Relaxed structures: Al3As2Sb

A uniaxial stress strained Al3As2Sb along [001]. Positive strain is tensile. Indices refer to the conventional cell of the ordered crystal (I-4m2). The atoms and the rest of the lattice relaxed, so that the only stress is the imposed one.

Al3As2Sb (I-4m2), relaxed in AM05 (VASP):
{"group": "I-4m2", "cell": {"a": 4.142, "c": 17.515}, "sites": [["Al", "2a", 0, 0, 0], ["Al", "4e", 0, 0, 0.3423], ["As", "4f", 0, 0.5, 0.0787], ["Sb", "2d", 0, 0.5, 0.75]]}

Al3As2Sb (I-4m2), -1.5% uniaxial strain along [001], relaxed in r2SCAN (our DFT code):
{"group": "I-4m2", "cell": {"a": 4.156, "c": 17.246}, "sites": [["Al", "2a", 0, 0, 0], ["Al", "4e", 0, 0, 0.3424], ["As", "4f", 0, 0.5, 0.0786], ["Sb", "2d", 0, 0.5, 0.75]]}

Al3As2Sb (I-4m2), -1.5% uniaxial strain along [001], relaxed in PBE (GPAW):
{"group": "I-4m2", "cell": {"a": 4.194, "c": 17.393}, "sites": [["Al", "2a", 0, 0, 0], ["Al", "4e", 0, 0, 0.342], ["As", "4f", 0, 0.5, 0.0788], ["Sb", "2d", 0, 0.5, 0.75]]}

Al3As2Sb (I-4m2), -1.5% uniaxial strain along [001], relaxed in AM05 (VASP):
{"group": "I-4m2", "cell": {"a": 4.163, "c": 17.252}, "sites": [["Al", "2a", 0, 0, 0], ["Al", "4e", 0, 0, 0.3425], ["As", "4f", 0, 0.5, 0.0785], ["Sb", "2d", 0, 0.5, 0.75]]}

Al3As2Sb (I-4m2), -0.75% uniaxial strain along [001], relaxed in r2SCAN (our DFT code):
{"group": "I-4m2", "cell": {"a": 4.146, "c": 17.377}, "sites": [["Al", "2a", 0, 0, 0], ["Al", "4e", 0, 0, 0.3423], ["As", "4f", 0, 0.5, 0.0786], ["Sb", "2d", 0, 0.5, 0.75]]}

Al3As2Sb (I-4m2), -0.75% uniaxial strain along [001], relaxed in PBE (GPAW):
{"group": "I-4m2", "cell": {"a": 4.184, "c": 17.525}, "sites": [["Al", "2a", 0, 0, 0], ["Al", "4e", 0, 0, 0.3419], ["As", "4f", 0, 0.5, 0.0788], ["Sb", "2d", 0, 0.5, 0.75]]}

Al3As2Sb (I-4m2), -0.75% uniaxial strain along [001], relaxed in AM05 (VASP):
{"group": "I-4m2", "cell": {"a": 4.152, "c": 17.384}, "sites": [["Al", "2a", 0, 0, 0], ["Al", "4e", 0, 0, 0.3424], ["As", "4f", 0, 0.5, 0.0786], ["Sb", "2d", 0, 0.5, 0.75]]}

Al3As2Sb (I-4m2), +0.75% uniaxial strain along [001], relaxed in r2SCAN (our DFT code):
{"group": "I-4m2", "cell": {"a": 4.126, "c": 17.64}, "sites": [["Al", "2a", 0, 0, 0], ["Al", "4e", 0, 0, 0.3421], ["As", "4f", 0, 0.5, 0.0788], ["Sb", "2d", 0, 0.5, 0.75]]}

Al3As2Sb (I-4m2), +0.75% uniaxial strain along [001], relaxed in PBE (GPAW):
{"group": "I-4m2", "cell": {"a": 4.164, "c": 17.79}, "sites": [["Al", "2a", 0, 0, 0], ["Al", "4e", 0, 0, 0.3418], ["As", "4f", 0, 0.5, 0.079], ["Sb", "2d", 0, 0.5, 0.75]]}

Al3As2Sb (I-4m2), +0.75% uniaxial strain along [001], relaxed in AM05 (VASP):
{"group": "I-4m2", "cell": {"a": 4.132, "c": 17.647}, "sites": [["Al", "2a", 0, 0, 0], ["Al", "4e", 0, 0, 0.3422], ["As", "4f", 0, 0.5, 0.0788], ["Sb", "2d", 0, 0.5, 0.75]]}

Al3As2Sb (I-4m2), +1.5% uniaxial strain along [001], relaxed in r2SCAN (our DFT code):
{"group": "I-4m2", "cell": {"a": 4.116, "c": 17.771}, "sites": [["Al", "2a", 0, 0, 0], ["Al", "4e", 0, 0, 0.342], ["As", "4f", 0, 0.5, 0.0788], ["Sb", "2d", 0, 0.5, 0.75]]}

Al3As2Sb (I-4m2), +1.5% uniaxial strain along [001], relaxed in PBE (GPAW):
{"group": "I-4m2", "cell": {"a": 4.154, "c": 17.922}, "sites": [["Al", "2a", 0, 0, 0], ["Al", "4e", 0, 0, 0.3417], ["As", "4f", 0, 0.5, 0.079], ["Sb", "2d", 0, 0.5, 0.75]]}

Al3As2Sb (I-4m2), +1.5% uniaxial strain along [001], relaxed in AM05 (VASP):
{"group": "I-4m2", "cell": {"a": 4.122, "c": 17.778}, "sites": [["Al", "2a", 0, 0, 0], ["Al", "4e", 0, 0, 0.3421], ["As", "4f", 0, 0.5, 0.0788], ["Sb", "2d", 0, 0.5, 0.75]]}

Al3As2Sb (I-4m2), +1.5% uniaxial strain along [001], other dimensions held, relaxed in r2SCAN (our DFT code):
{"group": "I-4m2", "cell": {"a": 4.136, "c": 17.771}, "sites": [["Al", "2a", 0, 0, 0], ["Al", "4e", 0, 0, 0.342], ["As", "4f", 0, 0.5, 0.0788], ["Sb", "2d", 0, 0.5, 0.75]]}

Al3As2Sb (I-4m2), +1.5% uniaxial strain along [001], other dimensions held, relaxed in PBE (GPAW):
{"group": "I-4m2", "cell": {"a": 4.174, "c": 17.922}, "sites": [["Al", "2a", 0, 0, 0], ["Al", "4e", 0, 0, 0.3417], ["As", "4f", 0, 0.5, 0.079], ["Sb", "2d", 0, 0.5, 0.75]]}

Al3As2Sb (I-4m2), +1.5% uniaxial strain along [001], other dimensions held, relaxed in AM05 (VASP):
{"group": "I-4m2", "cell": {"a": 4.142, "c": 17.778}, "sites": [["Al", "2a", 0, 0, 0], ["Al", "4e", 0, 0, 0.3421], ["As", "4f", 0, 0.5, 0.0788], ["Sb", "2d", 0, 0.5, 0.75]]}
